Relaxed structures: GdVO4

The outermost plane of O on both faces of a (100) film of GdVO4 was replaced by S or Se. The film has 24 atoms in its cell. They relaxed, at the in-plane lattice that an earlier step gave it.

A (100) film of GdVO4, about 7 Å thick, spin-polarized, relaxed in PBEsol:
24
Lattice="7.1871 0 0 0 6.2926 0 0 0 19.225" pbc="T T F"
O 3.594 5.134 6.56
O 0 5.878 6.56
O 2.282 1.118 7.695
O 4.905 1.118 7.695
O 1.311 3.601 7.695
O 5.876 3.601 7.695
V 0 4.731 7.756
V 3.594 6.281 7.756
Gd 0 1.551 7.896
Gd 3.594 3.168 7.896
O 3.594 5.215 9.138
O 0 5.797 9.138
O 0 2.069 10.087
O 3.594 2.651 10.087
Gd 0 0.022 11.329
Gd 3.594 4.698 11.329
O 2.282 0.455 11.53
O 4.905 0.455 11.53
V 3.594 1.585 11.469
V 0 3.135 11.469
O 1.311 4.264 11.53
O 5.876 4.264 11.53
O 0 1.988 12.665
O 3.594 2.731 12.665

A (100) film of GdVO4, about 7 Å thick, spin-polarized, relaxed in r2SCAN:
24
Lattice="7.1871 0 0 0 6.2926 0 0 0 19.225" pbc="T T F"
O 3.594 5.139 6.539
O 0 5.873 6.539
O 2.284 1.111 7.682
O 4.903 1.111 7.682
O 1.31 3.608 7.682
O 5.877 3.608 7.682
V 0 4.737 7.739
V 3.594 6.275 7.739
Gd 0 1.558 7.885
Gd 3.594 3.161 7.885
O 3.594 5.222 9.128
O 0 5.79 9.128
O 0 2.076 10.097
O 3.594 2.643 10.097
Gd 0 0.015 11.34
Gd 3.594 4.704 11.34
O 2.284 0.462 11.544
O 4.903 0.462 11.544
V 3.594 1.591 11.486
V 0 3.129 11.486
O 1.31 4.258 11.544
O 5.877 4.258 11.544
O 0 1.992 12.686
O 3.594 2.727 12.686

A (100) film of GdVO4, about 7 Å thick, with S for the outermost O, spin-polarized, relaxed in PBEsol:
24
Lattice="7.1871 0 0 0 6.2926 0 0 0 19.105" pbc="T T F"
S 3.594 5.152 5.936
S 0 5.86 5.936
V 3.594 0.026 7.679
O 2.287 1.142 7.711
O 4.9 1.142 7.711
O 1.307 3.577 7.711
O 5.881 3.577 7.711
V 0 4.693 7.679
Gd 0 1.607 7.894
Gd 3.594 3.112 7.894
O 3.594 5.168 8.981
O 0 5.844 8.981
O 0 2.021 10.124
O 3.594 2.698 10.124
Gd 3.594 4.754 11.211
Gd 0 6.258 11.211
O 2.287 0.431 11.394
O 4.9 0.431 11.394
V 3.594 1.547 11.426
V 0 3.173 11.426
O 1.307 4.289 11.394
O 5.881 4.289 11.394
S 0 2.006 13.169
S 3.594 2.713 13.169

A (100) film of GdVO4, about 7 Å thick, with S for the outermost O, spin-polarized, relaxed in r2SCAN:
24
Lattice="7.1871 0 0 0 6.2926 0 0 0 19.105" pbc="T T F"
S 3.594 5.159 5.903
S 0 5.853 5.903
V 3.594 0.019 7.657
O 2.289 1.134 7.705
O 4.898 1.134 7.705
O 1.304 3.585 7.705
O 5.883 3.585 7.705
V 0 4.701 7.657
Gd 0 1.611 7.883
Gd 3.594 3.109 7.883
O 3.594 5.174 8.968
O 0 5.838 8.968
O 0 2.028 10.137
O 3.594 2.692 10.137
Gd 3.594 4.757 11.222
Gd 0 6.255 11.222
O 2.289 0.439 11.4
O 4.898 0.439 11.4
V 3.594 1.555 11.448
V 0 3.165 11.448
O 1.304 4.281 11.4
O 5.883 4.281 11.4
S 0 2.013 13.202
S 3.594 2.707 13.202

A (100) film of GdVO4, about 7 Å thick, with Se for the outermost O, spin-polarized, relaxed in PBEsol:
24
Lattice="7.1871 0 0 0 6.2926 0 0 0 19.105" pbc="T T F"
Se 3.594 5.161 5.778
Se 0 5.851 5.778
V 3.594 0.034 7.678
O 2.285 1.144 7.72
O 4.902 1.144 7.72
O 1.309 3.575 7.72
O 5.878 3.575 7.72
V 0 4.686 7.678
Gd 0 1.62 7.907
Gd 3.594 3.1 7.907
O 3.594 5.157 8.963
O 0 5.855 8.963
O 0 2.011 10.142
O 3.594 2.709 10.142
Gd 3.594 4.766 11.198
Gd 0 6.246 11.198
O 2.285 0.429 11.385
O 4.902 0.429 11.385
V 3.594 1.54 11.428
V 0 3.18 11.428
O 1.309 4.29 11.385
O 5.878 4.29 11.385
Se 0 2.015 13.327
Se 3.594 2.704 13.327

A (100) film of GdVO4, about 7 Å thick, with Se for the outermost O, spin-polarized, relaxed in r2SCAN:
24
Lattice="7.1871 0 0 0 6.2926 0 0 0 19.105" pbc="T T F"
Se 3.594 5.161 5.747
Se 0 5.851 5.747
V 3.594 0.024 7.655
O 2.287 1.136 7.714
O 4.9 1.136 7.714
O 1.306 3.584 7.714
O 5.881 3.584 7.714
V 0 4.695 7.655
Gd 0 1.623 7.895
Gd 3.594 3.096 7.895
O 3.594 5.163 8.95
O 0 5.849 8.95
O 0 2.017 10.155
O 3.594 2.702 10.155
Gd 3.594 4.769 11.21
Gd 0 6.243 11.21
O 2.287 0.438 11.391
O 4.9 0.438 11.391
O 1.306 4.282 11.391
O 5.881 4.282 11.391
V 3.594 1.549 11.45
V 0 3.171 11.45
Se 0 2.015 13.358
Se 3.594 2.705 13.358
